Monoclinic WMo3Te8 from first principles

The starting structure is that of MoTe2 (P2_1/m), with 1/4 of the Mo replaced by W in one ordered arrangement.

GPAW relaxed the cell in PBE+D3(BJ), with GPAW's PBE PAW data sets, plane waves to 550 eV, Gaussian smearing of 0.1 eV, D3(BJ) dispersion. That geometry also served for r2SCAN (VASP).

Computing times, on virtual CPUs of a shared server
Method | k-points | One run
PBE+D3(BJ) (GPAW) | 5×9×2 | 88 s on 8 CPUs
r2SCAN (VASP) | 5×9×2 | not given
One run is the wall time to compute the 12-atom cell from scratch, at fixed geometry with those k-points, plus any analysis of its bands, orbitals and charges, which differs between methods.

The density of states is a broadened average over interpolated bands, and can be 20% or more from the value at the Fermi level itself. The k-mesh alone can make changes of about 3% in the density of states, so its trend here is hardly resolved.

The crystal is monoclinic (Pm). Its primitive cell in extended XYZ format, in Å:
12
Lattice="6.3009 0 0.3504 0 3.4695 0 0.228 0 13.2819" pbc="T T T"
Mo 5.396 1.735 13.481
Mo 1.146 0 0.145
Mo 2.118 1.735 6.867
Te 3.023 1.735 12.013
Te 3.519 0 1.612
Te 6.141 0 11.558
Te 0.399 1.735 2.07
Te 2.682 0 8.862
Te 3.839 1.735 4.775
Te 5.868 1.735 8.385
Te 0.647 0 5.252
W 4.396 0 6.773

Property | PBE+D3(BJ) | r2SCAN
Formation energy (eV/atom) | −0.220 | n/a
Density of states within 0.4 eV of E_F (states/eV per atom) | 0.35 | 0.30